In4GeP2S (I-42m)

In4GeP2S was built from In4GeSb2Te (I-42m) by replacing Te by S, then replacing Sb by P.

We optimised the atoms and lattice with plane-wave r2SCAN in our DFT code, keeping the symmetry. For comparison we relaxed it with the hybrid HSE06 (our DFT code), PBEsol (our DFT code) and the machine-learned potential PET-MAD-S 1.6.

Computing times, on virtual CPUs of a shared AMD EPYC server
Method | k-points | One run
r2SCAN (our DFT code) | 6×6×6 | 52 s on 1 CPU
PBEsol (our DFT code) | 6×6×6 | 30 s on 1 CPU
SCAN (GPAW) | 6×6×6 | not given
mBEEF (VASP) | 6×6×6 | not given
HSE06 (our DFT code) | 3×3×3 | 53 s on 1 CPU
HSE06 (VASP) | 3×3×3 | not given
PET-MAD-S 1.6 | n/a | under 1 s on 1 CPU
One run is the wall time to compute the 8-atom cell from scratch, at fixed geometry with those k-points, plus any analysis of its bands, orbitals and charges, which differs between methods. Semilocal runs correct the energies, forces and stresses of HSE06 (our DFT code) and HSE06 (VASP) for a coarse k-mesh, and a single run's time leaves them out.

The formation energy's elemental references include orthorhombic P and the S8 molecule. The HSE06 k-mesh is coarse, which can put its gap about 0.1 eV off.

data_In4GeP2S
_symmetry_space_group_name_H-M 'I-42m'
_symmetry_Int_Tables_number 121
_cell_length_a 5.953
_cell_length_b 5.953
_cell_length_c 12.076
_cell_angle_alpha 90
_cell_angle_beta 90
_cell_angle_gamma 90
loop_
_atom_site_label
_atom_site_fract_x
_atom_site_fract_y
_atom_site_fract_z
Ge1 0 0 0
In1 0.2547 0.2547 0.3719
P1 0 0.5 0.25
S1 0 0 0.5

In has 1 Ge at 2.58, 2 P at 2.57 and 1 S at 2.64 Å.

Band gap (eV): r2SCAN gives 0.71, HSE06 gives 1.01, PBEsol gives 0.27
Formation energy (eV/atom): r2SCAN gives −0.362, HSE06 gives −0.309, PBEsol gives −0.208, PET-MAD-S 1.6 gives −0.342
Volume per atom (Å³): r2SCAN gives 26.75, HSE06 gives 26.74, PBEsol gives 26.38, PET-MAD-S 1.6 gives 26.66
Bulk modulus (GPa): PBEsol gives 58, PET-MAD-S 1.6 gives 57
Harmonic-mean electron mass (m_e): r2SCAN gives 0.056, HSE06 gives 0.067
Shear modulus (GPa): PBEsol gives 26, PET-MAD-S 1.6 gives 23

In r2SCAN the gap is direct; the valence edge is mainly P p and Ge p; the conduction edge is mainly In s and P s.

At 0 K, r2SCAN finds no imaginary vibration at the zone centre.